Relaxed structures: Zn4Sn2SiGeO12

In Zn4Sn2SiGeO12, every Zn atom was replaced by Mg, Cu or Cd. Each began in the structure of Zn4Sn2SiGeO12, and the atoms and the lattice relaxed within its symmetry.

Cd4Sn2SiGeO12 (R3), held on the lattice of Zn4Sn2SiGeO12, relaxed in PBE:
{"group": "R3", "cell": {"a": 5.168, "c": 27.207}, "sites": [["Cd", "3a", 0, 0, 0.1203], ["Cd", "3a", 0, 0, 0.372], ["Cd", "3a", 0, 0, 0.6183], ["Cd", "3a", 0, 0, 0.8719], ["Ge", "3a", 0, 0, 0.2505], ["O", "9b", 0.0085, 0.5947, 0.8776], ["O", "9b", 0.0212, 0.5985, 0.3803], ["O", "9b", 0.0831, 0.3497, 0.959], ["O", "9b", 0.0926, 0.3613, 0.4564], ["Si", "3a", 0, 0, 0.7503], ["Sn", "3a", 0, 0, 0.0024], ["Sn", "3a", 0, 0, 0.4975]]}
